Relaxed structures: WTe2

In WTe2, one Te atom in 16 was replaced by As or Bi. All runs used one cell of 24 atoms, in which the atoms and the lattice relaxed.

WTe2 (P63/mmc), relaxed in optB88-vdW (CP2K):
{"group": "P6_3/mmc", "cell": {"a": 3.621, "c": 14.432}, "sites": [["Te", "4f", "1/3", "2/3", 0.6243], ["W", "2c", "1/3", "2/3", 0.25]]}

As substituting for Te in WTe2 (P63/mmc), 1 in 16, relaxed in optB88-vdW (CP2K):
{"group": "P3m1", "cell": {"a": 7.229, "c": 14.229}, "sites": [["As", "1a", 0, 0, 0.634], ["Te", "1a", 0, 0, 0.8785], ["Te", "1c", "2/3", "1/3", 0.1255], ["Te", "1c", "2/3", "1/3", 0.3801], ["Te", "3d", 0.0018, 0.5009, 0.6193], ["Te", "3d", 0.1658, 0.3315, 0.3806], ["Te", "3d", 0.167, 0.334, 0.1252], ["Te", "3d", 0.5001, 0.0002, 0.8717], ["W", "1a", 0, 0, 0.2524], ["W", "1c", "2/3", "1/3", 0.7447], ["W", "3d", 0.0006, 0.5003, 0.2534], ["W", "3d", 0.1609, 0.3217, 0.7448]]}

Bi substituting for Te in WTe2 (P63/mmc), 1 in 16, relaxed in r2SCAN+rVV10 (VASP):
{"group": "P3m1", "cell": {"a": 7.077, "c": 14.323}, "sites": [["Bi", "1a", 0, 0, 0.607], ["Te", "1a", 0, 0, 0.882], ["Te", "1c", "2/3", "1/3", 0.123], ["Te", "1c", "2/3", "1/3", 0.3758], ["Te", "3d", 0.0005, 0.5003, 0.6269], ["Te", "3d", 0.0015, 0.5008, 0.8764], ["Te", "3d", 0.1666, 0.3333, 0.1236], ["Te", "3d", 0.1671, 0.3341, 0.3752], ["W", "1a", 0, 0, 0.2497], ["W", "1c", "2/3", "1/3", 0.7516], ["W", "3d", 0.1605, 0.3211, 0.7522], ["W", "3d", 0.5004, 0.0008, 0.2493]]}

Bi substituting for Te in WTe2 (P63/mmc), 1 in 16, relaxed in rev-vdW-DF2 (VASP):
{"group": "P3m1", "cell": {"a": 7.056, "c": 14.17}, "sites": [["Bi", "1a", 0, 0, 0.6043], ["Te", "1a", 0, 0, 0.8841], ["Te", "1c", "2/3", "1/3", 0.1196], ["Te", "1c", "2/3", "1/3", 0.3791], ["Te", "3d", 0.0002, 0.5001, 0.624], ["Te", "3d", 0.0015, 0.5007, 0.8797], ["Te", "3d", 0.1667, 0.3333, 0.1206], ["Te", "3d", 0.1672, 0.3344, 0.378], ["W", "1a", 0, 0, 0.2497], ["W", "1c", "2/3", "1/3", 0.7515], ["W", "3d", 0.1617, 0.3235, 0.7524], ["W", "3d", 0.5007, 0.0015, 0.2492]]}

Bi substituting for Te in WTe2 (P63/mmc), 1 in 16, relaxed in optB88-vdW (CP2K):
{"group": "P3m1", "cell": {"a": 7.241, "c": 14.49}, "sites": [["Bi", "1a", 0, 0, 0.6098], ["Te", "1a", 0, 0, 0.8795], ["Te", "1c", "2/3", "1/3", 0.1237], ["Te", "1c", "2/3", "1/3", 0.3749], ["Te", "3d", 0.0003, 0.5002, 0.8763], ["Te", "3d", 0.0006, 0.5003, 0.6275], ["Te", "3d", 0.1666, 0.3332, 0.1241], ["Te", "3d", 0.1669, 0.3338, 0.3744], ["W", "1a", 0, 0, 0.2495], ["W", "1c", "2/3", "1/3", 0.7515], ["W", "3d", 0.1623, 0.3246, 0.7522], ["W", "3d", 0.5003, 0.0006, 0.2492]]}
